Relaxed structures: La2Se3

The amount of P in La2Se3 was varied, by putting it in place of one Se atom in cells of 20 and 10 atoms. In each cell the atoms and the lattice relaxed.

La2Se3 (R-3c), relaxed in HSE06 (VASP):
{"group": "R-3c", "cell": {"a": 7.62, "c": 19.942}, "sites": [["La", "12c", 0, 0, 0.1465], ["Se", "18e", 0, 0.2943, 0.75]]}

P substituting for Se in La2Se3 (R-3c), 8.33% P, spin-polarized, relaxed in HSE06 (VASP):
{"group": "C2", "cell": {"a": 13.143, "b": 7.646, "c": 13.954, "beta": 107.68}, "sites": [["La", "4c", 0.0516, 0.3753, 0.1547], ["La", "4c", 0.0552, 0.8738, 0.6544], ["La", "4c", 0.1965, 0.3742, 0.5944], ["La", "4c", 0.1971, 0.8762, 0.096], ["P", "2b", 0, 0.1639, 0.5], ["Se", "2a", 0, 0.6706, 0], ["Se", "4c", 0.1031, 0.0279, 0.2543], ["Se", "4c", 0.1035, 0.5219, 0.7503], ["Se", "4c", 0.1463, 0.7247, 0.4974], ["Se", "4c", 0.1474, 0.227, 0.9993], ["Se", "4c", 0.2481, 0.5817, 0.2493]]}

P substituting for Se in La2Se3 (R-3c), 8.33% P, spin-polarized, relaxed in PBEsol (VASP):
{"group": "C2", "cell": {"a": 13.073, "b": 7.6, "c": 13.618, "beta": 107.93}, "sites": [["La", "4c", 0.0523, 0.3758, 0.1566], ["La", "4c", 0.0557, 0.8751, 0.6571], ["La", "4c", 0.1931, 0.3721, 0.5881], ["La", "4c", 0.1974, 0.8768, 0.0965], ["P", "2b", 0, 0.1573, 0.5], ["Se", "2a", 0, 0.6712, 0], ["Se", "4c", 0.1028, 0.5184, 0.748], ["Se", "4c", 0.1073, 0.031, 0.2583], ["Se", "4c", 0.1438, 0.7255, 0.4964], ["Se", "4c", 0.147, 0.2271, 0.9988], ["Se", "4c", 0.247, 0.584, 0.2515]]}

P substituting for Se in La2Se3 (R-3c), 8.33% P, spin-polarized, relaxed in r2SCAN (VASP):
{"group": "C2", "cell": {"a": 13.165, "b": 7.659, "c": 13.984, "beta": 107.74}, "sites": [["La", "4c", 0.0516, 0.3754, 0.1544], ["La", "4c", 0.0551, 0.8741, 0.6543], ["La", "4c", 0.1961, 0.3736, 0.5936], ["La", "4c", 0.1975, 0.8765, 0.0966], ["P", "2b", 0, 0.1635, 0.5], ["Se", "2a", 0, 0.672, 0], ["Se", "4c", 0.1023, 0.5213, 0.7495], ["Se", "4c", 0.1032, 0.0289, 0.2548], ["Se", "4c", 0.1467, 0.7246, 0.4976], ["Se", "4c", 0.1481, 0.2266, 0.9994], ["Se", "4c", 0.2479, 0.5811, 0.2497]]}

P substituting for Se in La2Se3 (R-3c), 16.7% P, spin-polarized, relaxed in HSE06 (VASP):
10
Lattice="3.8401 -6.5337 0.0782 3.8371 6.5319 -0.0792 -3.8399 2.1004 6.6262" pbc="T T T"
La 3.842 -2.225 0.415
Se 2.671 0.228 1.611
P 2.226 -4.376 1.715
Se 2.671 4.086 1.662
La 0.003 0.009 2.937
La 3.832 2.081 3.682
Se 1.177 -1.988 4.944
Se 1.594 6.474 4.91
Se 1.178 1.871 5.035
La -0.008 4.334 6.216

P substituting for Se in La2Se3 (R-3c), 16.7% P, spin-polarized, relaxed in PBEsol (VASP):
10
Lattice="3.8195 -6.4979 0.1058 3.8203 6.4983 -0.1056 -3.8197 2.0585 6.4218" pbc="T T T"
La 3.811 -2.236 0.464
Se 2.651 0.247 1.533
Se 2.651 4.033 1.625
P 2.178 -4.359 1.685
La -0.008 0.016 2.8
La 3.825 2.058 3.599
Se 1.609 6.418 4.737
Se 1.189 -1.965 4.77
Se 1.189 1.804 4.916
La 0.006 4.279 5.98

P substituting for Se in La2Se3 (R-3c), 16.7% P, spin-polarized, relaxed in r2SCAN (VASP):
10
Lattice="3.8426 -6.5458 0.0725 3.8465 6.5481 -0.0726 -3.8441 2.1093 6.6401" pbc="T T T"
La 3.845 -2.229 0.415
Se 2.676 0.225 1.618
P 2.229 -4.381 1.714
Se 2.677 4.106 1.665
La 0.001 0.012 2.941
La 3.84 2.093 3.69
Se 1.596 6.493 4.926
Se 1.182 -1.994 4.953
Se 1.182 1.885 5.042
La -0.002 4.347 6.234
